Crystal record: InGa2BP3Sb (Amm2)

InGa2BP3Sb was derived from Al3BP3Sb (Amm2; itself made from AlP by substitution) by replacing Al by In, then replacing 66.7% of the In by Ga in an ordered pattern.

The geometry is from HSE06 (420 eV cutoff) under symmetry constraints. Values from r2SCAN and r2SCAN+SOC follow a separate relaxation.

Computing times, on virtual CPUs of a shared AMD EPYC server
Method | k-points | One run
HSE06 | 6×4×4 | 73 s on 2 CPUs
r2SCAN | 6×4×4 | 49 s on 1 CPU
r2SCAN+SOC | 6×4×4 | 63 s on 1 CPU
One run is the wall time to compute the 8-atom cell from scratch, at fixed geometry with those k-points, plus any analysis of its bands, orbitals and charges, which differs between methods.

The formation energy's elemental references include orthorhombic P.

{"space_group": "Amm2 (No. 38)", "abc_angstrom": [3.895, 7.818, 11.053], "angles": [90, 90, 90], "sites": [["B", "2a", 0, 0, 0.4852], ["In", "2a", 0, 0, 0.9954], ["Ga", "4e", 0.5, 0.2334, 0.2579], ["P", "2b", 0.5, 0, 0.1321], ["P", "4d", 0, 0.2138, 0.3818], ["Sb", "2b", 0.5, 0, 0.6079]]}

In has 4 P at 2.47 to 2.57 Å; Ga has 3 P at 2.29 to 2.39 and 1 Sb at 2.66 Å; B has 2 P at 2.02 and 2 Sb at 2.37 Å.

At 0 K, HSE06 finds no imaginary vibration at the zone centre.

Method | Band gap (eV) | Formation energy (eV/atom) | Volume per atom (Å³) | Harmonic-mean electron mass (m_e)
HSE06 | 1.30 | −0.217 | 21.04 | n/a
r2SCAN | 0.92 | −0.232 | 21.07 | 0.289
r2SCAN+SOC | 0.88 | −0.232 | 21.06 | 0.290

In HSE06 the gap is indirect.